Relaxed structures: CsCuSe4

One point defect at a time was put into CsCuSe4: Cu vacancy; Se vacancy (next to 1 Cu and 1 Se); Cs vacancy. The perfect cell has 48 atoms. Its lattice was held, and the atoms relaxed.

CsCuSe4 (P212121), relaxed in PBEsol:
{"group": "P2_12_12_1", "cell": {"a": 5.426, "b": 8.738, "c": 14.144}, "sites": [["Cs", "4a", 0.1734, 0.0486, 0.3228], ["Cu", "4a", 0.0319, 0.1287, 0.0574], ["Se", "4a", 0.1038, 0.6004, 0.9475], ["Se", "4a", 0.141, 0.702, 0.5929], ["Se", "4a", 0.1617, 0.8703, 0.0808], ["Se", "4a", 0.1625, 0.3766, 0.8461]]}

A neutral Cu vacancy in CsCuSe4 (P212121), 48-atom cell, spin-polarized, relaxed in PBEsol:
47
Lattice="-5.426 8.7376 0 -5.426 -8.7376 0 5.426 0 14.1445" pbc="T T T"
Se -7.546 -0.948 0.698
Cu -5.286 1.144 0.735
Se -2.067 -0.744 0.831
Se -4.509 -1.087 1.052
Se -4.48 7.437 1.074
Se -3.443 -6.147 1.32
Se -3.542 2.642 1.314
Se -7.269 1.083 2.13
Se -1.979 1.14 2.299
Cs -6.327 -3.996 2.452
Cs -6.384 4.778 2.54
Cs 0.903 0.418 4.442
Cs -4.586 0.359 4.555
Se -3.6 -3.312 4.9
Se -3.603 5.408 4.888
Se -7.394 -1.798 5.748
Se -1.956 -1.784 5.76
Se -0.885 3.218 5.936
Se -6.312 3.221 5.965
Se -3.296 -5.285 6.336
Cu -5.602 -3.262 6.261
Cu -0.173 -3.257 6.271
Se -3.289 3.454 6.333
Se -6.002 0.88 7.822
Se -0.579 0.866 7.788
Cu -2.881 -1.139 7.888
Cu -2.887 7.592 7.87
Se -3.595 1.118 8.206
Se 1.828 1.113 8.166
Se -4.668 -2.611 8.383
Se 0.758 -2.611 8.393
Se -6.316 -1.094 9.246
Se -0.876 -1.076 9.257
Cs -1.77 -4.827 9.616
Cs -1.79 3.942 9.622
Cs 1.846 -0.349 11.645
Cs -3.7 -0.376 11.671
Se 0.902 3.303 11.918
Se 0.873 -5.447 12.005
Se -0.767 1.794 12.755
Se -0.772 -6.906 12.882
Se -1.826 -3.207 13
Se -1.768 5.532 13.116
Cu 2.871 3.274 13.342
Se 0.626 -3.408 13.363
Cu -2.516 3.287 13.384
Se 0.664 5.285 13.478

A neutral Se vacancy (next to 1 Cu and 1 Se) in CsCuSe4 (P212121), 48-atom cell, relaxed in PBEsol:
47
Lattice="-5.426 8.7376 0 -5.426 -8.7376 0 5.426 0 14.1445" pbc="T T T"
Se -2.087 -1.137 0.725
Se -7.602 -1.007 0.741
Cu -5.276 -7.481 0.835
Cu -5.498 1.62 0.926
Se -4.826 7.608 0.923
Se -3.426 2.572 1.269
Se -3.459 -6.14 1.403
Se -1.856 0.939 2.133
Se -7.304 0.91 2.197
Cs -6.372 -4.008 2.489
Cs -6.321 4.79 2.551
Cs 0.884 0.385 4.524
Cs -4.443 0.438 4.556
Se -3.571 -3.302 4.905
Se -3.573 5.439 4.906
Se -7.352 -1.765 5.751
Se -1.929 -1.78 5.781
Se -6.276 3.222 5.94
Se -0.852 3.234 5.941
Se -3.258 -5.281 6.324
Cu -0.15 -3.257 6.28
Cu -5.575 -3.243 6.259
Se -3.253 3.484 6.344
Se -5.968 0.875 7.806
Se -0.544 0.876 7.818
Cu -2.858 -1.125 7.905
Cu -2.862 7.61 7.877
Se -3.567 1.136 8.221
Se 1.863 1.129 8.196
Se -4.638 -2.604 8.389
Se 0.793 -2.604 8.398
Se -6.285 -1.081 9.246
Se -0.847 -1.074 9.266
Cs -1.753 -4.809 9.557
Cs -1.753 3.963 9.581
Cs -3.629 -0.403 11.649
Cs 1.863 -0.369 11.652
Se 0.859 3.263 11.932
Se 0.927 -5.34 12.039
Se -0.712 -6.901 12.831
Se -0.798 1.758 12.843
Se -1.938 -3.266 12.903
Se -1.811 5.509 13.059
Cu 2.857 3.202 13.258
Se 0.434 -3.413 13.356
Cu -2.521 3.268 13.433
Se 0.591 5.294 13.408

A neutral Cs vacancy in CsCuSe4 (P212121), 48-atom cell, relaxed in PBEsol:
47
Lattice="-5.426 8.7376 0 -5.426 -8.7376 0 5.426 0 14.1445" pbc="T T T"
Se -2.131 -0.894 0.746
Cu -5.273 -7.616 0.791
Se -7.561 -0.894 0.751
Cu -5.308 1.118 0.847
Se -4.547 -1.137 1.11
Se -4.553 7.602 1.066
Se -3.482 -6.155 1.306
Se -3.474 2.55 1.34
Se -7.317 1.046 2.217
Se -1.815 1.048 2.207
Cs -6.345 -3.987 2.553
Cs -6.355 4.802 2.553
Cs -4.498 0.399 4.58
Se -3.592 -3.326 4.909
Se -3.604 5.48 4.905
Se -1.935 -1.793 5.723
Se -7.383 -1.753 5.751
Se -0.868 3.227 5.92
Se -6.321 3.235 6.007
Se -3.315 -5.317 6.339
Cu -0.161 -3.253 6.306
Cu -5.61 -3.242 6.261
Se -3.278 3.499 6.297
Se -0.555 0.897 7.71
Cu -2.864 -1.136 7.833
Se -5.997 0.921 7.834
Cu -2.857 7.631 7.873
Se -3.576 1.12 8.167
Se 1.822 1.143 8.181
Se -4.658 -2.586 8.375
Se 0.781 -2.572 8.414
Se -0.875 -1.028 9.221
Se -6.294 -1.069 9.267
Cs -1.798 -4.746 9.58
Cs -1.751 3.933 9.553
Cs -3.619 -0.403 11.603
Cs 1.774 -0.409 11.611
Se 0.875 -5.434 11.953
Se 0.884 3.293 11.974
Se -0.767 -6.959 12.815
Se -0.763 1.785 12.849
Se -1.831 5.5 13.021
Se -1.834 -3.256 13.055
Cu -2.558 3.246 13.347
Se 0.58 -3.47 13.414
Cu 2.862 3.225 13.361
Se 0.578 5.308 13.403
